Relaxed structures: Sc4PSb3

In Sc4PSb3, every Sc atom was replaced by Ga or Y. Each began in the structure of Sc4PSb3, and the atoms and the lattice relaxed within its symmetry.

Sc4PSb3 (Cmmm), relaxed in LDA (GPAW):
{"group": "Cmmm", "cell": {"a": 7.983, "b": 11.216, "c": 3.936}, "sites": [["P", "2d", 0, 0, 0.5], ["Sb", "2c", 0, 0.5, 0.5], ["Sb", "4e", 0.25, 0.25, 0], ["Sc", "4g", 0.2292, 0, 0], ["Sc", "4j", 0, 0.2385, 0.5]]}

Sc4PSb3 (Cmmm), relaxed in mBEEF (VASP):
{"group": "Cmmm", "cell": {"a": 8.178, "b": 11.48, "c": 4.015}, "sites": [["P", "2d", 0, 0, 0.5], ["Sb", "2c", 0, 0.5, 0.5], ["Sb", "4e", 0.25, 0.25, 0], ["Sc", "4g", 0.2302, 0, 0], ["Sc", "4j", 0, 0.2395, 0.5]]}

Ga4PSb3 (Cmmm), unstable to distortion according to a learned potential, relaxed in r2SCAN (VASP):
{"group": "Cmmm", "cell": {"a": 8.051, "b": 11.229, "c": 3.883}, "sites": [["Ga", "4g", 0.2185, 0, 0], ["Ga", "4j", 0, 0.2316, 0.5], ["P", "2d", 0, 0, 0.5], ["Sb", "2c", 0, 0.5, 0.5], ["Sb", "4e", 0.25, 0.25, 0]]}

Ga4PSb3 (Cmmm), unstable to distortion according to a learned potential, relaxed in PBEsol (VASP):
{"group": "Cmmm", "cell": {"a": 8.059, "b": 11.155, "c": 3.826}, "sites": [["Ga", "4g", 0.2165, 0, 0], ["Ga", "4j", 0, 0.2307, 0.5], ["P", "2d", 0, 0, 0.5], ["Sb", "2c", 0, 0.5, 0.5], ["Sb", "4e", 0.25, 0.25, 0]]}

Ga4PSb3 (Cmmm), unstable to distortion according to a learned potential, relaxed in LDA (GPAW):
{"group": "Cmmm", "cell": {"a": 7.966, "b": 11.045, "c": 3.813}, "sites": [["Ga", "4g", 0.2187, 0, 0], ["Ga", "4j", 0, 0.2324, 0.5], ["P", "2d", 0, 0, 0.5], ["Sb", "2c", 0, 0.5, 0.5], ["Sb", "4e", 0.25, 0.25, 0]]}

Y4PSb3 (Cmmm), relaxed in LDA (GPAW):
{"group": "Cmmm", "cell": {"a": 8.421, "b": 11.864, "c": 4.174}, "sites": [["P", "2d", 0, 0, 0.5], ["Sb", "2c", 0, 0.5, 0.5], ["Sb", "4e", 0.25, 0.25, 0], ["Y", "4g", 0.2334, 0, 0], ["Y", "4j", 0, 0.2411, 0.5]]}

Y4PSb3 (Cmmm), relaxed in mBEEF (VASP):
{"group": "Cmmm", "cell": {"a": 8.628, "b": 12.152, "c": 4.272}, "sites": [["P", "2d", 0, 0, 0.5], ["Sb", "2c", 0, 0.5, 0.5], ["Sb", "4e", 0.25, 0.25, 0], ["Y", "4g", 0.2337, 0, 0], ["Y", "4j", 0, 0.2419, 0.5]]}

Y4PSb3 (Cmmm), held on the lattice of Sc4PSb3, relaxed in r2SCAN (VASP):
{"group": "Cmmm", "cell": {"a": 8.172, "b": 11.509, "c": 4.044}, "sites": [["P", "2d", 0, 0, 0.5], ["Sb", "2c", 0, 0.5, 0.5], ["Sb", "4e", 0.25, 0.25, 0], ["Y", "4g", 0.2334, 0, 0], ["Y", "4j", 0, 0.2414, 0.5]]}

Y4PSb3 (Cmmm), held on the lattice of Sc4PSb3, relaxed in LDA (GPAW):
{"group": "Cmmm", "cell": {"a": 7.983, "b": 11.216, "c": 3.936}, "sites": [["P", "2d", 0, 0, 0.5], ["Sb", "2c", 0, 0.5, 0.5], ["Sb", "4e", 0.25, 0.25, 0], ["Y", "4g", 0.233, 0, 0], ["Y", "4j", 0, 0.2412, 0.5]]}
